Cd3HgSeS3 (Imm2)

Cd3HgSeS3 was built from Cd3HgTe4 (Amm2; itself made from CdTe by substitution) by replacing Te by S, then replacing 25% of the S by Se in an ordered pattern, then rearranging the Se and S atoms into a pattern of space group Imm2.

VASP relaxed the cell in HSE06, with PBE PAW potentials (S, Se, Cd, Hg), a 450 eV cutoff, Gaussian smearing of 0.02 eV, 25% exact exchange screened at 0.2 1/Å, and energies, forces and stresses corrected to twice the k-points along each axis by r2SCAN's change. That geometry also served for G0W0@r2SCAN (VASP).

Computing times, on virtual CPUs of a shared Intel Xeon server
Method | k-points | One run
HSE06 (VASP) | 2×2×2 | not given
r2SCAN (VASP) | 4×4×4 | not given
TASK (GPAW) | 4×4×4 | 13 min on 8 CPUs
HSE03 (VASP) | 2×2×2 | not given
G0W0@r2SCAN (VASP) | 2×2×2 | not given
One run is the wall time to compute the 16-atom cell from scratch, at fixed geometry with those k-points, plus any analysis of its bands, orbitals and charges, which differs between methods. Semilocal runs correct the energies, forces and stresses of HSE06 (VASP) for a coarse k-mesh, and a single run's time leaves them out.

The G0W0@r2SCAN gap is rough, as its basis and k-mesh aren't fully converged. Spin-orbit coupling is left out of the properties listed below, though the crystal holds Hg. The formation energy's elemental references include the S8 molecule. The HSE06 k-mesh is coarse, which can put its gap about 0.05 eV off.

The crystal is orthorhombic (Imm2). Its primitive cell in POSCAR format:
Cd3HgSeS3
1.0
4.221 -4.2153 -5.9637
-4.221 4.2153 -5.9637
4.221 4.2153 5.9637
Cd Se S Hg
6 2 6 2
Direct
0.0094 0.0027 0.0067
0.4959 0.0027 0.4933
0.0006 0.5014 0.0008
0.4933 0.4949 0.5016
0.0006 0.9998 0.4992
0.4933 0.9917 0.9984
0.6241 0.3741 0.25
0.6262 0.8762 0.75
0.1235 0.3735 0.75
0.6271 0.8768 0.2525
0.1243 0.8768 0.7497
0.6271 0.3746 0.7503
0.1243 0.3746 0.2475
0.1247 0.8747 0.25
0.4968 0.5028 0.994
0.0088 0.5028 0.506

At 0 K, the machine-learned potential MACE-MPA-0 finds no imaginary vibration at the zone centre. In HSE06 another ordering, of space group Amm2, lies 4 meV/atom lower.

Property | Method and value
Band gap (eV) | HSE06 gives 1.37, G0W0@r2SCAN gives 1.20
Formation energy (eV/atom) | HSE06 gives −0.614
Volume per atom (Å³) | HSE06 gives 26.53

In HSE06 the gap is direct in this ordered cell; the valence edge is mainly S p and Se p; the conduction edge is mainly Cd s, S s and Hg s. PBEsol in the program VASP disagrees on the band gap, giving 0.34 eV. Local-orbital PBEsol in the program SIESTA disagrees on the band gap, giving 0.46 eV.